Relaxed structures: Mg5Zn2O7

One point defect at a time was put into Mg5Zn2O7: O vacancy (next to 4 Mg and 2 Zn); O vacancy (next to 5 Mg and 1 Zn); O vacancy (next to 3 Mg and 3 Zn). The perfect cell has 56 atoms. Its lattice was held, and the atoms relaxed.

Mg5Zn2O7 (C2/m), relaxed in r2SCAN+D3(BJ)-ATM:
{"group": "C2/m", "cell": {"a": 9.431, "b": 4.209, "c": 6.653, "beta": 98.03}, "sites": [["Mg", "2d", 0, 0.5, 0.5], ["Mg", "4i", 0.0736, 0, 0.2143], ["Mg", "4i", 0.2123, 0, 0.644], ["O", "2c", 0, 0, 0.5], ["O", "4i", 0.0748, 0.5, 0.2193], ["O", "4i", 0.1393, 0, 0.9268], ["O", "4i", 0.2145, 0.5, 0.6404], ["Zn", "4i", 0.142, 0.5, 0.9283]]}

A neutral O vacancy (next to 4 Mg and 2 Zn) in Mg5Zn2O7 (C2/m), 56-atom cell, relaxed in r2SCAN:
55
Lattice="4.2204 0.9344 6.6045 -4.2204 0.9344 6.6045 0 -9.4586 0.0006" pbc="T T T"
O 0 -8.054 0.489
Zn 0 -3.672 0.627
Mg 0 -0.536 1.387
Mg 0 -7.188 2.373
O 0 -2.378 2.374
O -2.093 -4.264 3.283
O 2.093 -4.264 3.283
O 0 0.456 3.298
Mg 0 -4.221 3.373
O 0 -6.147 4.175
O -2.106 -1.426 4.221
O 2.106 -1.426 4.221
Mg -2.125 -6.126 4.251
Mg 2.125 -6.126 4.251
Mg 0 -1.394 4.259
O -2.102 -8.007 5.144
O 2.102 -8.007 5.144
Mg 0 -8.033 5.19
Mg -2.128 -3.282 5.189
O 0 -3.278 5.169
Mg 2.128 -3.282 5.189
O -2.077 -5.175 6.109
Zn 0 -5.21 6.117
O 2.077 -5.175 6.109
Zn -2.15 -0.489 6.132
Zn 2.15 -0.489 6.132
O 0 -0.441 6.117
Zn -2.111 -7.122 7.062
O 0 -7.128 7.08
Zn 2.111 -7.122 7.062
O -2.1 -2.405 7.082
O 2.1 -2.405 7.082
Zn 0 -2.347 7.068
Mg -2.023 -4.289 8.006
Mg 2.023 -4.289 8.006
O -2.112 0.438 8.048
Mg 0 0.439 8.01
O 2.112 0.438 8.048
O 0 -4.299 8.066
Mg -2.112 -1.45 8.945
Mg 2.112 -1.45 8.945
Mg 0 -6.188 8.961
O -2.127 -6.142 8.96
O 2.127 -6.142 8.96
O 0 -1.426 8.969
O 0 -8.044 9.891
Mg 0 -3.323 9.925
Mg -2.106 1.396 9.905
Mg 2.106 1.396 9.905
O 0 -5.212 10.839
Mg 0 -0.46 10.877
O 0 -2.335 11.711
Mg 0 -7.065 11.792
O 0 0.528 12.701
Zn 0 -4.179 12.916

A neutral O vacancy (next to 4 Mg and 2 Zn) in Mg5Zn2O7 (C2/m), 56-atom cell, relaxed in PBEsol:
55
Lattice="4.2275 0.936 6.6131 -4.2275 0.936 6.6131 0 -9.4706 0" pbc="T T T"
O 0 -8.062 0.488
Zn 0 -3.67 0.62
Mg 0 -0.538 1.387
Mg 0 -7.195 2.371
O 0 -2.381 2.377
O -2.096 -4.27 3.287
O 2.096 -4.27 3.287
O 0 0.456 3.302
Mg 0 -4.228 3.374
O 0 -6.155 4.18
O -2.11 -1.427 4.226
O 2.11 -1.427 4.226
Mg -2.128 -6.132 4.26
Mg 2.128 -6.132 4.26
Mg 0 -1.394 4.268
O -2.106 -8.019 5.154
Mg 0 -8.041 5.199
O 2.106 -8.019 5.154
Mg -2.131 -3.285 5.198
O 0 -3.283 5.18
Mg 2.131 -3.285 5.198
O -2.082 -5.184 6.119
Zn 0 -5.216 6.126
O 2.082 -5.184 6.119
Zn -2.153 -0.488 6.139
Zn 2.153 -0.488 6.139
O 0 -0.444 6.126
Zn -2.115 -7.131 7.073
O 0 -7.133 7.088
Zn 2.115 -7.131 7.073
O -2.106 -2.405 7.09
Zn 0 -2.351 7.079
O 2.106 -2.405 7.09
Mg -2.031 -4.296 8.014
Mg 2.031 -4.296 8.014
Mg 0 0.439 8.018
O 0 -4.302 8.075
O -2.116 0.441 8.055
O 2.116 0.441 8.055
O -2.131 -6.15 8.972
Mg 0 -6.196 8.97
O 2.131 -6.15 8.972
Mg -2.116 -1.453 8.953
Mg 2.116 -1.453 8.953
O 0 -1.428 8.98
O 0 -8.054 9.904
Mg 0 -3.327 9.936
Mg -2.11 1.399 9.919
Mg 2.11 1.399 9.919
O 0 -5.216 10.856
Mg 0 -0.457 10.893
O 0 -2.338 11.727
Mg 0 -7.074 11.81
O 0 0.525 12.719
Zn 0 -4.187 12.922

A neutral O vacancy (next to 4 Mg and 2 Zn) in Mg5Zn2O7 (C2/m), 56-atom cell, relaxed in r2SCAN+D3(BJ)-ATM:
55
Lattice="4.209 0.9308 6.5879 -4.209 0.9308 6.5879 0 -9.431 0.0018" pbc="T T T"
O 0 -8.032 0.489
Zn 0 -3.654 0.623
Mg 0 -0.534 1.385
Mg 0 -7.165 2.367
O 0 -2.371 2.368
O -2.087 -4.252 3.275
O 2.087 -4.252 3.275
O 0 0.454 3.289
Mg 0 -4.211 3.361
Mg -2.12 -6.109 4.241
O 0 -6.13 4.166
Mg 2.12 -6.109 4.241
O -2.1 -1.423 4.21
Mg 0 -1.391 4.248
O 2.1 -1.423 4.21
O -2.097 -7.986 5.131
O 2.097 -7.986 5.131
Mg 0 -8.01 5.177
Mg -2.122 -3.274 5.175
O 0 -3.269 5.155
Mg 2.122 -3.274 5.175
O -2.074 -5.161 6.094
Zn 0 -5.195 6.102
O 2.074 -5.161 6.094
Zn -2.143 -0.488 6.116
Zn 2.143 -0.488 6.116
O 0 -0.441 6.101
Zn -2.106 -7.102 7.046
Zn 2.106 -7.102 7.046
O 0 -7.108 7.063
O -2.095 -2.399 7.065
O 2.095 -2.399 7.065
Zn 0 -2.343 7.051
Mg -2.021 -4.277 7.987
O 0 -4.287 8.046
Mg 2.021 -4.277 7.987
O -2.106 0.436 8.028
Mg 0 0.437 7.99
O 2.106 0.436 8.028
Mg 0 -6.17 8.94
O -2.121 -6.125 8.939
O 2.121 -6.125 8.939
Mg -2.106 -1.446 8.923
O 0 -1.423 8.948
Mg 2.106 -1.446 8.923
O 0 -8.023 9.868
Mg 0 -3.316 9.9
Mg -2.101 1.391 9.88
Mg 2.101 1.391 9.88
O 0 -5.198 10.812
Mg 0 -0.46 10.849
O 0 -2.331 11.682
Mg 0 -7.047 11.763
O 0 0.521 12.671
Zn 0 -4.166 12.89

A neutral O vacancy (next to 5 Mg and 1 Zn) in Mg5Zn2O7 (C2/m), 56-atom cell, relaxed in r2SCAN:
55
Lattice="4.2204 0.9344 6.6045 -4.2204 0.9344 6.6045 0 -9.4586 0.0006" pbc="T T T"
O 0 -8.056 0.467
Zn 0 -3.115 0.898
O 0 -5.259 1.449
Mg 0 -0.433 1.369
Mg 0 -7.126 2.34
Mg 0 -4.339 3.333
O 0 0.438 3.285
O 0 -6.185 4.229
Mg -2.12 -6.148 4.249
Mg 2.12 -6.148 4.249
O -2.089 -1.442 4.205
O 2.089 -1.442 4.205
Mg 0 -1.384 4.312
O -2.106 -8.03 5.149
O 2.106 -8.03 5.149
O 0 -3.292 5.107
Mg 0 -8.03 5.191
Mg -2.141 -3.297 5.192
Mg 2.141 -3.297 5.192
O -2.099 -5.185 6.112
Zn 0 -5.204 6.132
O 2.099 -5.185 6.112
Zn -2.127 -0.486 6.136
Zn 2.127 -0.486 6.136
O 0 -0.442 6.124
Zn -2.11 -7.102 7.063
O 0 -7.14 7.083
Zn 2.11 -7.102 7.063
O -2.07 -2.41 7.071
Zn 0 -2.405 7.059
O 2.07 -2.41 7.071
Mg -2.118 -4.291 8.008
O 0 -4.307 8.047
Mg 2.118 -4.291 8.008
O -2.115 0.429 8.046
Mg 0 0.447 8.013
O 2.115 0.429 8.046
Mg 0 -6.189 8.948
Mg -2.034 -1.462 8.949
Mg 2.034 -1.462 8.949
O -2.112 -6.169 8.972
O 2.112 -6.169 8.972
O 0 -1.426 8.981
O -2.114 -3.339 9.894
Mg 0 -3.347 9.907
O 2.114 -3.339 9.894
Mg -2.107 1.392 9.899
O 0 1.392 9.897
Mg 2.107 1.392 9.899
O 0 -5.236 10.824
Mg 0 -0.492 10.892
O 0 -2.378 11.724
Mg 0 -7.084 11.777
Zn 0 -4.199 12.731
O 0 0.51 12.696

A neutral O vacancy (next to 5 Mg and 1 Zn) in Mg5Zn2O7 (C2/m), 56-atom cell, relaxed in PBEsol:
55
Lattice="4.2275 0.936 6.6131 -4.2275 0.936 6.6131 0 -9.4706 0" pbc="T T T"
O 0 -8.063 0.465
Zn 0 -3.128 0.875
O 0 -5.265 1.446
Mg 0 -0.438 1.37
Mg 0 -7.137 2.34
Mg 0 -4.34 3.334
O 0 0.439 3.29
O 0 -6.192 4.234
O -2.093 -1.443 4.211
O 2.093 -1.443 4.211
Mg -2.122 -6.154 4.258
Mg 2.122 -6.154 4.258
Mg 0 -1.385 4.318
O 0 -3.297 5.115
O -2.11 -8.042 5.159
Mg 0 -8.038 5.201
O 2.11 -8.042 5.159
Mg -2.142 -3.3 5.2
Mg 2.142 -3.3 5.2
O -2.101 -5.194 6.121
Zn 0 -5.209 6.14
O 2.101 -5.194 6.121
Zn -2.129 -0.485 6.143
Zn 2.129 -0.485 6.143
O 0 -0.444 6.135
Zn -2.113 -7.111 7.073
O 0 -7.146 7.091
Zn 2.113 -7.111 7.073
O -2.072 -2.409 7.078
Zn 0 -2.407 7.07
O 2.072 -2.409 7.078
Mg -2.121 -4.297 8.016
Mg 2.121 -4.297 8.016
Mg 0 0.446 8.022
O 0 -4.311 8.056
O -2.12 0.43 8.054
O 2.12 0.43 8.054
O -2.115 -6.177 8.984
Mg 0 -6.198 8.956
O 2.115 -6.177 8.984
Mg -2.042 -1.465 8.957
Mg 2.042 -1.465 8.957
O 0 -1.427 8.995
O -2.118 -3.341 9.907
Mg 0 -3.349 9.921
O 2.118 -3.341 9.907
Mg -2.11 1.395 9.913
O 0 1.394 9.911
Mg 2.11 1.395 9.913
O 0 -5.24 10.839
Mg 0 -0.49 10.907
O 0 -2.38 11.749
Mg 0 -7.09 11.796
Zn 0 -4.206 12.746
O 0 0.508 12.714

A neutral O vacancy (next to 5 Mg and 1 Zn) in Mg5Zn2O7 (C2/m), 56-atom cell, relaxed in r2SCAN+D3(BJ)-ATM:
55
Lattice="4.209 0.9308 6.5879 -4.209 0.9308 6.5879 0 -9.431 0.0018" pbc="T T T"
O 0 -8.033 0.467
Zn 0 -3.107 0.893
O 0 -5.243 1.446
Mg 0 -0.435 1.367
Mg 0 -7.106 2.336
Mg 0 -4.324 3.324
O 0 0.437 3.277
O 0 -6.167 4.219
Mg -2.113 -6.13 4.239
Mg 2.113 -6.13 4.239
O -2.084 -1.439 4.194
O 2.084 -1.439 4.194
Mg 0 -1.382 4.297
O -2.1 -8.007 5.137
O 2.1 -8.007 5.137
O 0 -3.282 5.095
Mg 0 -8.008 5.178
Mg -2.135 -3.288 5.179
Mg 2.135 -3.288 5.179
O -2.093 -5.171 6.097
Zn 0 -5.189 6.117
O 2.093 -5.171 6.097
Zn -2.12 -0.485 6.119
Zn 2.12 -0.485 6.119
O 0 -0.442 6.109
Zn -2.104 -7.083 7.046
Zn 2.104 -7.083 7.046
Zn 0 -2.398 7.042
O 0 -7.12 7.066
O -2.067 -2.404 7.054
O 2.067 -2.404 7.054
Mg -2.112 -4.279 7.988
O 0 -4.295 8.028
Mg 2.112 -4.279 7.988
O -2.109 0.426 8.026
Mg 0 0.444 7.993
O 2.109 0.426 8.026
Mg 0 -6.172 8.926
Mg -2.032 -1.459 8.927
Mg 2.032 -1.459 8.927
O -2.106 -6.152 8.951
O 2.106 -6.152 8.951
O 0 -1.423 8.959
O -2.108 -3.329 9.87
Mg 0 -3.338 9.883
O 2.108 -3.329 9.87
Mg -2.101 1.387 9.874
O 0 1.386 9.873
Mg 2.101 1.387 9.874
O 0 -5.222 10.798
Mg 0 -0.491 10.864
Mg 0 -7.065 11.749
O 0 -2.371 11.698
Zn 0 -4.19 12.699
O 0 0.506 12.665

A neutral O vacancy (next to 3 Mg and 3 Zn) in Mg5Zn2O7 (C2/m), 56-atom cell, relaxed in r2SCAN:
55
Lattice="4.2204 0.9344 6.6045 -4.2204 0.9344 6.6045 0 -9.4586 0.0006" pbc="T T T"
O 0 -8.087 0.493
Zn 0 -3.319 0.46
O 0 -5.247 1.443
Mg 0 -0.513 1.391
Mg 0 -7.117 2.344
O 0 -2.375 2.36
Mg 0 -4.28 3.286
Mg -2.101 0.461 3.319
O 0 0.453 3.333
Mg 2.101 0.461 3.319
O 0 -6.152 4.23
Mg 0 -1.453 4.172
O -2.102 -1.438 4.227
O 2.102 -1.438 4.227
Mg -2.114 -6.132 4.256
Mg 2.114 -6.132 4.256
O 0 -3.294 5.139
O -2.088 -8.039 5.173
Mg 0 -7.954 5.172
O 2.088 -8.039 5.173
Mg -2.111 -3.308 5.193
Mg 2.111 -3.308 5.193
O -2.104 -5.197 6.122
O 2.104 -5.197 6.122
Zn -2.01 -0.485 6.137
Zn 2.01 -0.485 6.137
Zn 0 -5.138 6.163
Zn 0 -2.017 6.893
O 0 -7.191 7.094
Zn -2.107 -7.111 7.09
Zn 2.107 -7.111 7.09
O -2.126 -2.432 7.091
O 2.126 -2.432 7.091
Mg -2.082 -4.289 8.015
Mg 2.082 -4.289 8.015
O 0 -4.346 8.067
O -2.107 0.427 8.065
O 2.107 0.427 8.065
Mg 0 0.471 8.11
Mg -2.099 -1.475 8.943
Mg 2.099 -1.475 8.943
O -2.114 -6.175 8.992
Mg 0 -6.184 8.97
O 2.114 -6.175 8.992
O 0 -1.421 8.989
O -2.109 -3.334 9.906
Mg 0 -3.331 9.872
O 2.109 -3.334 9.906
O 0 1.404 9.934
O 0 -5.241 10.853
Mg 0 -0.478 10.889
Mg 0 -7.113 11.815
O 0 -2.371 11.75
Zn 0 -4.267 12.738
O 0 0.475 12.728

A neutral O vacancy (next to 3 Mg and 3 Zn) in Mg5Zn2O7 (C2/m), 56-atom cell, relaxed in PBEsol:
55
Lattice="4.2275 0.936 6.6131 -4.2275 0.936 6.6131 0 -9.4706 0" pbc="T T T"
O 0 -8.095 0.492
Zn 0 -3.324 0.46
O 0 -5.253 1.441
Mg 0 -0.516 1.391
Mg 0 -7.127 2.344
O 0 -2.378 2.364
Mg 0 -4.284 3.291
Mg -2.106 0.463 3.323
O 0 0.454 3.338
Mg 2.106 0.463 3.323
O 0 -6.158 4.236
O -2.106 -1.438 4.233
Mg 0 -1.45 4.184
O 2.106 -1.438 4.233
Mg -2.117 -6.138 4.264
Mg 2.117 -6.138 4.264
O -2.092 -8.051 5.183
O 2.092 -8.051 5.183
Mg 0 -7.966 5.183
Mg -2.115 -3.31 5.202
O 0 -3.298 5.152
Mg 2.115 -3.31 5.202
O -2.108 -5.207 6.132
O 2.108 -5.207 6.132
Zn -2.015 -0.486 6.145
Zn 2.015 -0.486 6.145
Zn 0 -5.145 6.171
Zn 0 -2.02 6.902
O 0 -7.198 7.101
Zn -2.111 -7.119 7.099
Zn 2.111 -7.119 7.099
O -2.131 -2.434 7.098
O 2.131 -2.434 7.098
Mg -2.086 -4.297 8.023
Mg 2.086 -4.297 8.023
O 0 -4.35 8.073
O -2.11 0.429 8.071
O 2.11 0.429 8.071
Mg 0 0.47 8.114
O -2.118 -6.183 9.004
Mg 0 -6.193 8.977
O 2.118 -6.183 9.004
Mg -2.103 -1.477 8.951
Mg 2.103 -1.477 8.951
O 0 -1.423 8.998
O -2.113 -3.337 9.919
Mg 0 -3.335 9.884
O 2.113 -3.337 9.919
O 0 1.406 9.947
O 0 -5.246 10.867
Mg 0 -0.476 10.905
Mg 0 -7.119 11.832
O 0 -2.375 11.767
O 0 0.474 12.746
Zn 0 -4.272 12.754

A neutral O vacancy (next to 3 Mg and 3 Zn) in Mg5Zn2O7 (C2/m), 56-atom cell, relaxed in r2SCAN+D3(BJ)-ATM:
55
Lattice="4.209 0.9308 6.5879 -4.209 0.9308 6.5879 0 -9.431 0.0018" pbc="T T T"
O 0 -8.063 0.493
Zn 0 -3.308 0.458
O 0 -5.232 1.44
Mg 0 -0.512 1.388
Mg 0 -7.096 2.34
O 0 -2.368 2.355
Mg 0 -4.267 3.279
Mg -2.096 0.46 3.31
O 0 0.451 3.324
Mg 2.096 0.46 3.31
Mg -2.109 -6.115 4.246
O 0 -6.135 4.22
Mg 2.109 -6.115 4.246
O -2.097 -1.434 4.217
Mg 0 -1.448 4.165
O 2.097 -1.434 4.217
O 0 -3.285 5.127
O -2.083 -8.016 5.16
O 2.083 -8.016 5.16
Mg 0 -7.935 5.16
Mg -2.106 -3.3 5.18
Mg 2.106 -3.3 5.18
O -2.099 -5.182 6.107
O 2.099 -5.182 6.107
Zn 0 -5.127 6.147
Zn -1.999 -0.484 6.122
Zn 1.999 -0.484 6.122
Zn 0 -2.02 6.88
O 0 -7.169 7.076
Zn -2.103 -7.091 7.073
Zn 2.103 -7.091 7.073
O -2.119 -2.426 7.073
O 2.119 -2.426 7.073
Mg -2.078 -4.277 7.996
O 0 -4.329 8.046
Mg 2.078 -4.277 7.996
O -2.101 0.424 8.044
O 2.101 0.424 8.044
Mg 0 0.467 8.087
Mg 0 -6.166 8.947
Mg -2.094 -1.471 8.922
Mg 2.094 -1.471 8.922
O -2.108 -6.158 8.97
O 2.108 -6.158 8.97
O 0 -1.418 8.967
Mg 0 -3.322 9.849
O -2.103 -3.326 9.882
O 2.103 -3.326 9.882
O 0 1.398 9.909
O 0 -5.227 10.826
Mg 0 -0.477 10.861
O 0 -2.366 11.72
Mg 0 -7.094 11.786
Zn 0 -4.257 12.707
O 0 0.472 12.696
